Relaxed structures: Ag6AlSn

One point defect at a time was put into Ag6AlSn: Ag vacancy (site 3 of 4); Sn vacancy. The perfect cell has 32 atoms. Its lattice was held, and the atoms relaxed.

A neutral Ag vacancy (site 3 of 4) in Ag6AlSn (Pmm2), 32-atom cell, relaxed in PBE:
31
Lattice="-4.7324 -6.0301 -5.1336 4.7324 6.0301 -5.1336 4.7324 -6.0301 5.1336" pbc="T T T"
Al 0 -0.04 -8.639
Ag 2.325 0.028 -6.911
Sn 2.352 -2.993 -6.782
Ag 0 -4.569 -5.962
Ag 0 -1.32 -5.947
Ag -2.379 -4.586 -4.262
Ag 2.379 -4.586 -4.262
Ag 2.356 -1.432 -4.253
Ag 2.3 1.436 -4.286
Al 0 -6.016 -3.464
Ag 4.732 -3.011 -3.463
Ag 0 -3.011 -3.421
Al 0 -0.007 -3.431
Al 4.732 0.005 -3.443
Ag 4.732 3.002 -3.443
Ag 2.407 -6.002 -1.777
Ag 2.365 -0.006 -1.767
Ag 7.1 -0.006 -1.767
Sn 2.38 -9.023 -1.649
Sn 2.455 -3.073 -1.642
Sn 7.01 -3.073 -1.642
Ag 0 -10.618 -0.854
Ag 0 -1.5 -0.871
Ag 0 -7.456 -0.849
Ag 0 -4.58 -0.821
Ag 4.732 -1.446 -0.839
Ag 2.432 -4.594 0.847
Ag 2.377 -7.462 0.88
Ag 2.375 -1.462 0.872
Ag 7.09 -1.462 0.872
Ag 4.732 -3.032 1.674

A neutral Sn vacancy in Ag6AlSn (Pmm2), 32-atom cell, relaxed in PBE:
{"group": "Imm2", "cell": {"a": 9.465, "b": 12.06, "c": 10.267}, "sites": [["Ag", "4c", 0.2473, 0.5, 0.0854], ["Ag", "4c", 0.2499, 0, 0.086], ["Ag", "4d", 0, 0.1309, 0.1644], ["Ag", "4d", 0, 0.1349, 0.6681], ["Ag", "4d", 0, 0.2494, 0.422], ["Ag", "4d", 0, 0.2569, 0.9234], ["Ag", "4d", 0, 0.372, 0.1617], ["Ag", "4d", 0, 0.3745, 0.6668], ["Ag", "8e", 0.2463, 0.3745, 0.8321], ["Ag", "8e", 0.2497, 0.1325, 0.8329], ["Al", "8e", 0.2489, 0.2546, 0.0844], ["Sn", "2a", 0, 0, 0.4162], ["Sn", "2a", 0, 0, 0.9102], ["Sn", "2b", 0, 0.5, 0.4078]]}
